Relaxed structures: YNi2Ga

The outermost plane of Ga on both faces of a (11-20) film of YNi2Ga was replaced by Al, In or Sn. The film has 24 atoms in its cell. They relaxed, at the in-plane lattice that an earlier step gave it.

A (11-20) film of YNi2Ga, about 12 Å thick (on the ordered crystal's own axes), relaxed in PBEsol:
24
Lattice="6.4932 -0.0017 0 -1.3377 4.8619 0 0 0 23.228" pbc="T T F"
Ga -0.669 2.431 6.487
Ni 4.392 0.497 6.588
Y 2.578 2.43 6.608
Ni 0.764 4.364 6.588
Y 0 0 8.511
Ga 3.247 -0.001 8.587
Ni 4.601 2.013 8.554
Ni 0.555 2.847 8.554
Ni 4.435 0.467 10.603
Ga -0.669 2.431 10.576
Y 2.578 2.43 10.611
Ni 0.721 4.393 10.603
Y 0 0 12.617
Ni 4.636 1.961 12.625
Ni 0.519 2.899 12.625
Ga 3.247 -0.001 12.652
Ga -0.669 2.431 14.641
Ni 4.47 0.415 14.673
Y 2.578 2.43 14.717
Ni 0.686 4.445 14.673
Y 0 0 16.62
Ni 4.679 1.932 16.64
Ni 0.476 2.928 16.64
Ga 3.247 -0.001 16.741

A (11-20) film of YNi2Ga, about 12 Å thick (on the ordered crystal's own axes), relaxed in r2SCAN:
24
Lattice="6.4932 -0.0017 0 -1.3377 4.8619 0 0 0 23.228" pbc="T T F"
Ga -0.669 2.431 6.444
Ni 4.384 0.508 6.542
Y 2.578 2.43 6.518
Ni 0.771 4.352 6.542
Y 0 0 8.479
Ni 4.608 2.008 8.524
Ni 0.548 2.853 8.524
Ga 3.247 -0.001 8.554
Ni 4.423 0.476 10.592
Ga -0.669 2.431 10.565
Y 2.578 2.43 10.596
Ni 0.733 4.384 10.592
Y 0 0 12.632
Ni 4.648 1.952 12.636
Ni 0.507 2.908 12.636
Ga 3.247 -0.001 12.663
Ni 4.463 0.421 14.704
Ga -0.669 2.431 14.674
Y 2.578 2.43 14.749
Ni 0.692 4.439 14.704
Y 0 0 16.71
Ni 4.687 1.921 16.686
Ni 0.469 2.94 16.686
Ga 3.247 -0.001 16.784

A (11-20) film of YNi2Ga, about 12 Å thick (on the ordered crystal's own axes), with Al for the outermost Ga, relaxed in PBEsol:
24
Lattice="6.4932 -0.0017 0 -1.3377 4.8619 0 0 0 23.2542" pbc="T T F"
Al -0.669 2.431 6.499
Ni 4.399 0.479 6.599
Y 2.578 2.43 6.632
Ni 0.757 4.381 6.599
Y 0 0 8.536
Ga 3.247 -0.001 8.603
Ni 4.606 2.01 8.556
Ni 0.549 2.85 8.556
Ni 4.434 0.468 10.618
Ga -0.669 2.431 10.586
Y 2.578 2.43 10.624
Ni 0.721 4.393 10.618
Y 0 0 12.63
Ni 4.636 1.961 12.636
Ni 0.519 2.899 12.636
Ga 3.247 -0.001 12.668
Ni 4.465 0.418 14.698
Ga -0.669 2.431 14.651
Y 2.578 2.43 14.718
Ni 0.691 4.442 14.698
Y 0 0 16.623
Ni 4.672 1.949 16.655
Ni 0.483 2.911 16.655
Al 3.247 -0.001 16.755

A (11-20) film of YNi2Ga, about 12 Å thick (on the ordered crystal's own axes), with Al for the outermost Ga, relaxed in r2SCAN:
24
Lattice="6.4932 -0.0017 0 -1.3377 4.8619 0 0 0 23.2542" pbc="T T F"
Al -0.669 2.431 6.457
Y 2.578 2.43 6.539
Ni 4.391 0.492 6.553
Ni 0.764 4.368 6.553
Y 0 0 8.504
Ni 4.612 2.006 8.524
Ni 0.544 2.855 8.524
Ga 3.247 -0.001 8.571
Ni 4.422 0.477 10.607
Ga -0.669 2.431 10.575
Y 2.578 2.43 10.609
Ni 0.733 4.384 10.607
Y 0 0 12.645
Ni 4.649 1.952 12.647
Ni 0.507 2.908 12.647
Ga 3.247 -0.001 12.68
Ni 4.459 0.423 14.73
Ga -0.669 2.431 14.683
Y 2.578 2.43 14.75
Ni 0.696 4.437 14.73
Y 0 0 16.715
Ni 4.68 1.937 16.701
Ni 0.476 2.924 16.701
Al 3.247 -0.001 16.797

A (11-20) film of YNi2Ga, about 12 Å thick (on the ordered crystal's own axes), with In for the outermost Ga, relaxed in PBEsol:
24
Lattice="6.4932 -0.0017 0 -1.3377 4.8619 0 0 0 23.2542" pbc="T T F"
In -0.669 2.431 6.188
Ni 4.369 0.406 6.593
Ni 0.786 4.454 6.593
Y 2.578 2.43 6.651
Y 0 0 8.53
Ni 4.62 2.001 8.548
Ni 0.535 2.86 8.548
Ga 3.247 -0.001 8.617
Ni 4.438 0.469 10.619
Ga -0.669 2.431 10.587
Y 2.578 2.43 10.618
Ni 0.717 4.392 10.619
Y 0 0 12.636
Ni 4.633 1.96 12.635
Ni 0.523 2.9 12.635
Ga 3.247 -0.001 12.667
Ga -0.669 2.431 14.638
Ni 4.451 0.428 14.706
Y 2.578 2.43 14.725
Ni 0.705 4.432 14.706
Y 0 0 16.603
Ni 4.701 2.023 16.661
Ni 0.454 2.838 16.661
In 3.247 -0.001 17.066

A (11-20) film of YNi2Ga, about 12 Å thick (on the ordered crystal's own axes), with In for the outermost Ga, relaxed in r2SCAN:
24
Lattice="6.4932 -0.0017 0 -1.3377 4.8619 0 0 0 23.2542" pbc="T T F"
In -0.669 2.431 6.126
Ni 4.362 0.415 6.547
Ni 0.793 4.445 6.547
Y 2.578 2.43 6.564
Y 0 0 8.501
Ni 4.627 1.997 8.515
Ni 0.528 2.864 8.515
Ga 3.247 -0.001 8.584
Ni 4.426 0.478 10.606
Ga -0.669 2.431 10.576
Y 2.578 2.43 10.602
Ni 0.729 4.382 10.606
Ni 4.645 1.951 12.648
Ni 0.511 2.91 12.648
Y 0 0 12.652
Ga 3.247 -0.001 12.678
Ni 4.444 0.432 14.739
Ga -0.669 2.431 14.67
Ni 0.712 4.428 14.739
Y 2.578 2.43 14.754
Y 0 0 16.69
Ni 4.709 2.013 16.707
Ni 0.447 2.847 16.707
In 3.247 -0.001 17.129

A (11-20) film of YNi2Ga, about 12 Å thick (on the ordered crystal's own axes), with Sn for the outermost Ga, relaxed in PBEsol:
24
Lattice="6.4932 -0.0017 0 -1.3377 4.8619 0 0 0 23.2542" pbc="T T F"
Sn -0.669 2.431 6.212
Ni 4.382 0.413 6.575
Y 2.578 2.43 6.638
Ni 0.773 4.447 6.575
Y 0 0 8.534
Ni 4.627 2.005 8.546
Ni 0.529 2.856 8.546
Ga 3.247 -0.001 8.592
Ni 4.433 0.477 10.599
Ga -0.669 2.431 10.599
Y 2.578 2.43 10.622
Ni 0.722 4.383 10.599
Y 0 0 12.632
Ga 3.247 -0.001 12.655
Ni 4.637 1.951 12.655
Ni 0.518 2.909 12.655
Ni 4.444 0.424 14.708
Ga -0.669 2.431 14.662
Y 2.578 2.43 14.72
Ni 0.711 4.436 14.708
Y 0 0 16.617
Ni 4.688 2.016 16.68
Ni 0.467 2.845 16.68
Sn 3.247 -0.001 17.042

A (11-20) film of YNi2Ga, about 12 Å thick (on the ordered crystal's own axes), with Sn for the outermost Ga, relaxed in r2SCAN:
24
Lattice="6.4932 -0.0017 0 -1.3377 4.8619 0 0 0 23.2542" pbc="T T F"
Sn -0.669 2.431 6.158
Ni 4.376 0.419 6.532
Ni 0.78 4.441 6.532
Y 2.578 2.43 6.554
Y 0 0 8.506
Ni 4.633 2.001 8.516
Ni 0.522 2.859 8.516
Ga 3.247 -0.001 8.561
Ni 4.423 0.486 10.586
Ga -0.669 2.431 10.591
Y 2.578 2.43 10.609
Ni 0.733 4.374 10.586
Y 0 0 12.645
Ga 3.247 -0.001 12.663
Ni 4.648 1.942 12.668
Ni 0.507 2.918 12.668
Ni 4.438 0.427 14.738
Ga -0.669 2.431 14.693
Y 2.578 2.43 14.748
Ni 0.718 4.433 14.738
Y 0 0 16.7
Ni 4.695 2.009 16.723
Ni 0.46 2.851 16.723
Sn 3.247 -0.001 17.096
